Relaxed structures: Zn7S4Se3

Biaxial strain was applied to Zn7S4Se3 in the (0001) plane. Positive strain is tensile. Indices refer to the conventional cell of the ordered crystal (R3m). On the cubic axes of the simpler crystal in which S and Se aren't told apart, (0001) is of the type {111}. The atoms and the rest of the lattice relaxed, so that the only stress is the imposed one.

Zn7S4Se3 (R3m), relaxed in PBEsol (VASP):
{"group": "R3m", "cell": {"a": 3.873, "c": 66.463}, "sites": [["S", "3a", 0, 0, 0.2525], ["S", "3a", 0, 0, 0.3902], ["S", "3a", 0, 0, 0.6776], ["S", "3a", 0, 0, 0.965], ["Se", "3a", 0, 0, 0.1051], ["Se", "3a", 0, 0, 0.5382], ["Se", "3a", 0, 0, 0.8217], ["Zn", "3a", 0, 0, 0], ["Zn", "3a", 0, 0, 0.1416], ["Zn", "3a", 0, 0, 0.2874], ["Zn", "3a", 0, 0, 0.425], ["Zn", "3a", 0, 0, 0.5749], ["Zn", "3a", 0, 0, 0.7126], ["Zn", "3a", 0, 0, 0.8582]]}

Zn7S4Se3 (R3m), relaxed in optB88-vdW (SIESTA):
{"group": "R3m", "cell": {"a": 3.958, "c": 67.901}, "sites": [["S", "3a", 0, 0, 0.0349], ["S", "3a", 0, 0, 0.3225], ["S", "3a", 0, 0, 0.6101], ["S", "3a", 0, 0, 0.7474], ["Se", "3a", 0, 0, 0.1783], ["Se", "3a", 0, 0, 0.4616], ["Se", "3a", 0, 0, 0.8951], ["Zn", "3a", 0, 0, 0.1417], ["Zn", "3a", 0, 0, 0.2876], ["Zn", "3a", 0, 0, 0.4248], ["Zn", "3a", 0, 0, 0.5753], ["Zn", "3a", 0, 0, 0.7124], ["Zn", "3a", 0, 0, 0.8584], ["Zn", "3a", 0, 0, 0]]}

Zn7S4Se3 (R3m), -2.4% biaxial strain in the (0001) plane, relaxed in PBEsol (VASP):
{"group": "R3m", "cell": {"a": 3.781, "c": 67.546}, "sites": [["S", "3a", 0, 0, 0.0346], ["S", "3a", 0, 0, 0.3221], ["S", "3a", 0, 0, 0.6095], ["S", "3a", 0, 0, 0.7472], ["Se", "3a", 0, 0, 0.178], ["Se", "3a", 0, 0, 0.4614], ["Se", "3a", 0, 0, 0.8946], ["Zn", "3a", 0, 0, 0.0003], ["Zn", "3a", 0, 0, 0.1422], ["Zn", "3a", 0, 0, 0.2877], ["Zn", "3a", 0, 0, 0.4254], ["Zn", "3a", 0, 0, 0.5754], ["Zn", "3a", 0, 0, 0.7129], ["Zn", "3a", 0, 0, 0.8588]]}

Zn7S4Se3 (R3m), -2.4% biaxial strain in the (0001) plane, relaxed in optB88-vdW (SIESTA):
{"group": "R3m", "cell": {"a": 3.862, "c": 69.043}, "sites": [["S", "3a", 0, 0, 0.253], ["S", "3a", 0, 0, 0.3903], ["S", "3a", 0, 0, 0.6779], ["S", "3a", 0, 0, 0.9654], ["Se", "3a", 0, 0, 0.1053], ["Se", "3a", 0, 0, 0.5388], ["Se", "3a", 0, 0, 0.822], ["Zn", "3a", 0, 0, 0.1412], ["Zn", "3a", 0, 0, 0.2872], ["Zn", "3a", 0, 0, 0.4244], ["Zn", "3a", 0, 0, 0.5748], ["Zn", "3a", 0, 0, 0.7121], ["Zn", "3a", 0, 0, 0.8579], ["Zn", "3a", 0, 0, 0.9997]]}

Zn7S4Se3 (R3m), -1.2% biaxial strain in the (0001) plane, relaxed in PBEsol (VASP):
{"group": "R3m", "cell": {"a": 3.827, "c": 66.993}, "sites": [["S", "3a", 0, 0, 0.2526], ["S", "3a", 0, 0, 0.3903], ["S", "3a", 0, 0, 0.6777], ["S", "3a", 0, 0, 0.9652], ["Se", "3a", 0, 0, 0.1053], ["Se", "3a", 0, 0, 0.5384], ["Se", "3a", 0, 0, 0.8218], ["Zn", "3a", 0, 0, 0.1414], ["Zn", "3a", 0, 0, 0.2873], ["Zn", "3a", 0, 0, 0.4248], ["Zn", "3a", 0, 0, 0.5748], ["Zn", "3a", 0, 0, 0.7124], ["Zn", "3a", 0, 0, 0.858], ["Zn", "3a", 0, 0, 0.9999]]}

Zn7S4Se3 (R3m), -1.2% biaxial strain in the (0001) plane, relaxed in optB88-vdW (SIESTA):
{"group": "R3m", "cell": {"a": 3.91, "c": 68.455}, "sites": [["S", "3a", 0, 0, 0.0348], ["S", "3a", 0, 0, 0.3223], ["S", "3a", 0, 0, 0.6099], ["S", "3a", 0, 0, 0.7472], ["Se", "3a", 0, 0, 0.1781], ["Se", "3a", 0, 0, 0.4614], ["Se", "3a", 0, 0, 0.8949], ["Zn", "3a", 0, 0, 0.0002], ["Zn", "3a", 0, 0, 0.1419], ["Zn", "3a", 0, 0, 0.2877], ["Zn", "3a", 0, 0, 0.425], ["Zn", "3a", 0, 0, 0.5754], ["Zn", "3a", 0, 0, 0.7126], ["Zn", "3a", 0, 0, 0.8586]]}

Zn7S4Se3 (R3m), +1.2% biaxial strain in the (0001) plane, relaxed in PBEsol (VASP):
{"group": "R3m", "cell": {"a": 3.92, "c": 65.973}, "sites": [["S", "3a", 0, 0, 0.0351], ["S", "3a", 0, 0, 0.3225], ["S", "3a", 0, 0, 0.61], ["S", "3a", 0, 0, 0.7477], ["Se", "3a", 0, 0, 0.1785], ["Se", "3a", 0, 0, 0.462], ["Se", "3a", 0, 0, 0.8951], ["Zn", "3a", 0, 0, 0.1416], ["Zn", "3a", 0, 0, 0.2873], ["Zn", "3a", 0, 0, 0.4249], ["Zn", "3a", 0, 0, 0.5748], ["Zn", "3a", 0, 0, 0.7124], ["Zn", "3a", 0, 0, 0.8582], ["Zn", "3a", 0, 0, 0.9998]]}

Zn7S4Se3 (R3m), +1.2% biaxial strain in the (0001) plane, relaxed in optB88-vdW (SIESTA):
{"group": "R3m", "cell": {"a": 4.005, "c": 67.392}, "sites": [["S", "3a", 0, 0, 0.2525], ["S", "3a", 0, 0, 0.3898], ["S", "3a", 0, 0, 0.6774], ["S", "3a", 0, 0, 0.9649], ["Se", "3a", 0, 0, 0.1048], ["Se", "3a", 0, 0, 0.5382], ["Se", "3a", 0, 0, 0.8215], ["Zn", "3a", 0, 0, 0.0002], ["Zn", "3a", 0, 0, 0.1418], ["Zn", "3a", 0, 0, 0.2877], ["Zn", "3a", 0, 0, 0.4249], ["Zn", "3a", 0, 0, 0.5754], ["Zn", "3a", 0, 0, 0.7126], ["Zn", "3a", 0, 0, 0.8585]]}

Zn7S4Se3 (R3m), +2.4% biaxial strain in the (0001) plane, relaxed in PBEsol (VASP):
{"group": "R3m", "cell": {"a": 3.966, "c": 65.476}, "sites": [["S", "3a", 0, 0, 0.0353], ["S", "3a", 0, 0, 0.3227], ["S", "3a", 0, 0, 0.6101], ["S", "3a", 0, 0, 0.7479], ["Se", "3a", 0, 0, 0.1787], ["Se", "3a", 0, 0, 0.4622], ["Se", "3a", 0, 0, 0.8952], ["Zn", "3a", 0, 0, 0.1415], ["Zn", "3a", 0, 0, 0.2871], ["Zn", "3a", 0, 0, 0.4248], ["Zn", "3a", 0, 0, 0.5746], ["Zn", "3a", 0, 0, 0.7123], ["Zn", "3a", 0, 0, 0.858], ["Zn", "3a", 0, 0, 0.9997]]}

Zn7S4Se3 (R3m), +2.4% biaxial strain in the (0001) plane, relaxed in optB88-vdW (SIESTA):
{"group": "R3m", "cell": {"a": 4.052, "c": 66.88}, "sites": [["S", "3a", 0, 0, 0.0352], ["S", "3a", 0, 0, 0.3228], ["S", "3a", 0, 0, 0.6103], ["S", "3a", 0, 0, 0.7477], ["Se", "3a", 0, 0, 0.1787], ["Se", "3a", 0, 0, 0.462], ["Se", "3a", 0, 0, 0.8954], ["Zn", "3a", 0, 0, 0.1413], ["Zn", "3a", 0, 0, 0.2873], ["Zn", "3a", 0, 0, 0.4245], ["Zn", "3a", 0, 0, 0.5749], ["Zn", "3a", 0, 0, 0.7122], ["Zn", "3a", 0, 0, 0.858], ["Zn", "3a", 0, 0, 0.9997]]}

Zn7S4Se3 (R3m), +2.4% biaxial strain in the (0001) plane, other dimensions held, relaxed in PBEsol (VASP):
{"group": "R3m", "cell": {"a": 3.966, "c": 66.479}, "sites": [["S", "3a", 0, 0, 0.0351], ["S", "3a", 0, 0, 0.3225], ["S", "3a", 0, 0, 0.6099], ["S", "3a", 0, 0, 0.7477], ["Se", "3a", 0, 0, 0.1786], ["Se", "3a", 0, 0, 0.4621], ["Se", "3a", 0, 0, 0.8951], ["Zn", "3a", 0, 0, 0.1416], ["Zn", "3a", 0, 0, 0.2872], ["Zn", "3a", 0, 0, 0.425], ["Zn", "3a", 0, 0, 0.5747], ["Zn", "3a", 0, 0, 0.7124], ["Zn", "3a", 0, 0, 0.8581], ["Zn", "3a", 0, 0, 0.9999]]}

Zn7S4Se3 (R3m), +2.4% biaxial strain in the (0001) plane, other dimensions held, relaxed in optB88-vdW (SIESTA):
{"group": "R3m", "cell": {"a": 4.052, "c": 67.899}, "sites": [["S", "3a", 0, 0, 0.0351], ["S", "3a", 0, 0, 0.3226], ["S", "3a", 0, 0, 0.61], ["S", "3a", 0, 0, 0.7477], ["Se", "3a", 0, 0, 0.1786], ["Se", "3a", 0, 0, 0.462], ["Se", "3a", 0, 0, 0.8951], ["Zn", "3a", 0, 0, 0.1415], ["Zn", "3a", 0, 0, 0.2873], ["Zn", "3a", 0, 0, 0.4249], ["Zn", "3a", 0, 0, 0.5749], ["Zn", "3a", 0, 0, 0.7124], ["Zn", "3a", 0, 0, 0.8582], ["Zn", "3a", 0, 0, 0.9999]]}
